Relaxed structures: RhCuAl4

In RhCuAl4, every Rh atom was replaced by Co, Ru or Ir. Each began in the structure of RhCuAl4, and the atoms and the lattice relaxed within its symmetry.

CoCuAl4 (P4/mmm), unstable to distortion according to a learned potential, relaxed in PBEsol (VASP):
{"group": "P4/mmm", "cell": {"a": 4.131, "c": 5.348}, "sites": [["Al", "4i", 0, 0.5, 0.2586], ["Co", "1b", 0, 0, 0.5], ["Cu", "1a", 0, 0, 0]]}
